Relaxed structures: Al4SnO8

In Al4SnO8, one O atom in 24 (next to 4 Al) was replaced by N or Cl. All runs used one cell of 39 atoms, in which the atoms and the lattice relaxed.

N substituting for O (next to 4 Al) in Al4SnO8 (C2/m), 1 in 24, spin-polarized, relaxed in PBEsol:
39
Lattice="-4.5151 5.8822 -0.0116 -4.5151 -5.8822 0.0116 4.5151 -0.7517 7.8457" pbc="T T T"
Sn -6.013 -0.018 0.004
Sn -3.017 -0.018 0.004
O -7.514 1.233 0.675
O -4.515 1.223 0.689
O -1.516 1.233 0.675
O -6.023 -0.871 1.842
O -3.007 -0.871 1.842
O 0 -0.852 1.833
Al -3.006 -3.932 2.31
Al -4.515 1.946 2.316
Al -1.51 1.951 2.298
O -4.515 -3.04 2.513
O -1.503 -3.031 2.509
O -3.012 2.851 2.498
Al -4.515 -1.191 2.909
Al -1.506 -1.177 2.933
Al -3.009 4.705 2.921
O -2.993 -5.194 3.599
O -4.515 0.665 3.594
O -1.522 0.688 3.588
N 0 -1.461 4.242
O -1.483 4.488 4.242
O -3.033 -1.394 4.254
Al -1.506 -5.444 4.942
Al -3.009 0.439 4.931
Al 0 0.492 4.897
O 0 2.306 5.322
O -1.532 -3.631 5.38
O -2.983 2.251 5.368
Al -3.006 -2.677 5.524
Al -1.51 3.205 5.512
Al 0 -2.758 5.57
O -4.515 0.133 6.013
O -1.476 0.089 5.99
O 1.476 0.089 5.99
O -3.012 -1.971 7.15
O 0 -2.023 7.197
O 3.012 -1.971 7.15
Sn 0 -6.624 7.852

Cl substituting for O (next to 4 Al) in Al4SnO8 (C2/m), 1 in 24, relaxed in PBEsol:
39
Lattice="-4.5528 5.9132 -0.0375 -4.5528 -5.9132 0.0375 4.5528 -0.7901 8.0039" pbc="T T T"
Sn -4.553 -5.899 0.048
O -7.589 1.234 0.703
O -1.517 1.234 0.703
O -4.553 1.271 0.715
O -6.037 -0.873 1.847
O -3.068 -0.873 1.847
O 0 -0.92 1.861
Al -1.504 1.938 2.334
Al -3.049 -3.975 2.372
Al -4.553 1.96 2.363
O -3.005 2.849 2.528
O -4.553 -3.059 2.601
O -1.548 -3.064 2.566
Al -1.593 -1.194 2.819
Al -2.959 4.719 2.781
Al -4.553 -1.184 2.943
O -1.5 0.64 3.62
O -3.053 -5.273 3.657
O -4.553 0.668 3.65
O -3.067 -1.368 4.328
O -1.486 4.545 4.291
Cl 0 -1.656 4.496
Al -1.601 -5.475 4.992
Al -2.952 0.438 4.955
Al 0 0.596 5.092
O 0 2.392 5.362
O -1.587 -3.68 5.497
O -2.966 2.233 5.46
Al -3.012 -2.655 5.603
Al -1.541 3.258 5.565
O -1.483 0.148 6.098
O 1.483 0.148 6.098
O -4.553 0.416 6.186
Al 0 -3.602 6.337
O -3.053 -1.933 7.218
O 3.053 -1.933 7.218
O 0 -2.228 7.451
Sn -1.483 -0.778 7.957
Sn 1.483 -0.778 7.957
